Relaxed structures: Sn4S3Se

In Sn4S3Se, one Sn atom in 12 (next to 5 S) was replaced by Ag, Sb or Bi. All runs used one cell of 24 atoms, in which the atoms and the lattice relaxed.

Ag substituting for Sn (next to 5 S) in Sn4S3Se (Imm2), 1 in 12, relaxed in rev-vdW-DF2 (VASP):
{"group": "Imm2", "cell": {"a": 8.159, "b": 12.297, "c": 11.576}, "sites": [["Ag", "2b", 0, 0.5, 0.6375], ["S", "2b", 0, 0.5, 0.8711], ["S", "4c", 0.2497, 0.5, 0.1493], ["S", "4d", 0, 0.1696, 0.8499], ["S", "8e", 0.2437, 0.3389, 0.644], ["Se", "2a", 0, 0, 0.3629], ["Se", "4d", 0, 0.3337, 0.3632], ["Sn", "2a", 0, 0, 0.1231], ["Sn", "4c", 0.2449, 0, 0.8741], ["Sn", "4d", 0, 0.1725, 0.6215], ["Sn", "4d", 0, 0.3342, 0.1223], ["Sn", "8e", 0.2374, 0.3363, 0.8672]]}

Sb substituting for Sn (next to 5 S) in Sn4S3Se (Imm2), 1 in 12, relaxed in rev-vdW-DF2 (VASP):
{"group": "Imm2", "cell": {"a": 8.219, "b": 12.4, "c": 11.655}, "sites": [["S", "2b", 0, 0.5, 0.1475], ["S", "4c", 0.2404, 0.5, 0.8535], ["S", "4d", 0, 0.1646, 0.1545], ["S", "8e", 0.2381, 0.34, 0.351], ["Sb", "2b", 0, 0.5, 0.3705], ["Se", "2a", 0, 0, 0.6413], ["Se", "4d", 0, 0.3322, 0.6414], ["Sn", "2a", 0, 0, 0.8775], ["Sn", "4c", 0.242, 0, 0.1249], ["Sn", "4d", 0, 0.1735, 0.3782], ["Sn", "4d", 0, 0.3433, 0.8784], ["Sn", "8e", 0.2415, 0.3328, 0.1243]]}

Bi substituting for Sn (next to 5 S) in Sn4S3Se (Imm2), 1 in 12, relaxed in rev-vdW-DF2 (VASP):
{"group": "Imm2", "cell": {"a": 8.236, "b": 12.438, "c": 11.661}, "sites": [["Bi", "2a", 0, 0, 0.6238], ["S", "2a", 0, 0, 0.859], ["S", "4c", 0.2422, 0, 0.1456], ["S", "4d", 0, 0.3344, 0.8459], ["S", "8e", 0.2426, 0.163, 0.6492], ["Se", "2b", 0, 0.5, 0.3589], ["Se", "4d", 0, 0.1661, 0.3599], ["Sn", "2b", 0, 0.5, 0.1236], ["Sn", "4c", 0.2417, 0.5, 0.8726], ["Sn", "4d", 0, 0.1564, 0.1218], ["Sn", "4d", 0, 0.3274, 0.6223], ["Sn", "8e", 0.2406, 0.1668, 0.8754]]}
